Relaxed structures: K2NaAs

In K2NaAs, every Na atom was replaced by Li, Ag, In or Hg. Each began in the structure of K2NaAs, and the atoms and the lattice relaxed within its symmetry.

K2NaAs (P63/mmc), relaxed in PBEsol (Quantum ESPRESSO):
{"group": "P6_3/mmc", "cell": {"a": 5.307, "c": 10.426}, "sites": [["As", "2d", "1/3", "2/3", 0.75], ["K", "4f", "1/3", "2/3", 0.0851], ["Na", "2b", 0, 0, 0.25]]}

K2InAs (P63/mmc), held on the lattice of K2NaAs, relaxed in PBEsol (Quantum ESPRESSO):
{"group": "P6_3/mmc", "cell": {"a": 5.307, "c": 10.425}, "sites": [["As", "2d", "1/3", "2/3", 0.75], ["In", "2b", 0, 0, 0.25], ["K", "4f", "1/3", "2/3", 0.0778]]}
